Relaxed structures: TiB2

In TiB2, one Ti atom in 8 was replaced by Sc, Mo or W. All runs used one cell of 24 atoms, in which the atoms and the lattice relaxed.

Mo substituting for Ti in TiB2 (P6/mmm), 1 in 8, relaxed in r2SCAN (VASP):
{"group": "P6/mmm", "cell": {"a": 6.066, "c": 6.431}, "sites": [["B", "4h", "1/3", "2/3", 0.2482], ["B", "12o", 0.1672, 0.3344, 0.2516], ["Mo", "1a", 0, 0, 0], ["Ti", "1b", 0, 0, 0.5], ["Ti", "3f", 0, 0.5, 0], ["Ti", "3g", 0, 0.5, 0.5]]}

Mo substituting for Ti in TiB2 (P6/mmm), 1 in 8, relaxed in PBEsol (Quantum ESPRESSO):
{"group": "P6/mmm", "cell": {"a": 6.048, "c": 6.347}, "sites": [["B", "4h", "1/3", "2/3", 0.2483], ["B", "12o", 0.1672, 0.3344, 0.2516], ["Mo", "1a", 0, 0, 0], ["Ti", "1b", 0, 0, 0.5], ["Ti", "3f", 0, 0.5, 0], ["Ti", "3g", 0, 0.5, 0.5]]}

W substituting for Ti in TiB2 (P6/mmm), 1 in 8, relaxed in r2SCAN (VASP):
{"group": "P6/mmm", "cell": {"a": 6.066, "c": 6.425}, "sites": [["B", "4h", "1/3", "2/3", 0.2481], ["B", "12o", 0.1671, 0.3343, 0.2513], ["Ti", "1b", 0, 0, 0.5], ["Ti", "3f", 0, 0.5, 0], ["Ti", "3g", 0, 0.5, 0.5], ["W", "1a", 0, 0, 0]]}

W substituting for Ti in TiB2 (P6/mmm), 1 in 8, relaxed in PBEsol (Quantum ESPRESSO):
{"group": "P6/mmm", "cell": {"a": 6.047, "c": 6.346}, "sites": [["B", "4h", "1/3", "2/3", 0.2484], ["B", "12o", 0.1672, 0.3344, 0.2516], ["Ti", "1b", 0, 0, 0.5], ["Ti", "3f", 0, 0.5, 0], ["Ti", "3g", 0, 0.5, 0.5], ["W", "1a", 0, 0, 0]]}
